Relaxed structures: MgZnO2

One point defect at a time was put into MgZnO2: Mg vacancy; Zn-on-Mg antisite; H interstitial. The perfect cell has 28 atoms. Its lattice was held, and the atoms relaxed.

A neutral Zn-on-Mg antisite in MgZnO2 (R-3m), 28-atom cell, relaxed in PBEsol (VASP):
{"group": "R-3", "cell": {"a": 7.956, "c": 14.62}, "sites": [["Mg", "18f", 0.0477, 0.2384, 0.6669], ["O", "6c", 0, 0, 0.2521], ["O", "18f", 0.0468, 0.2376, 0.4141], ["O", "18f", 0.0482, 0.2408, 0.918], ["Zn", "3a", 0, 0, 0], ["Zn", "3b", 0, 0, 0.5], ["Zn", "18f", 0.0498, 0.238, 0.1662]]}
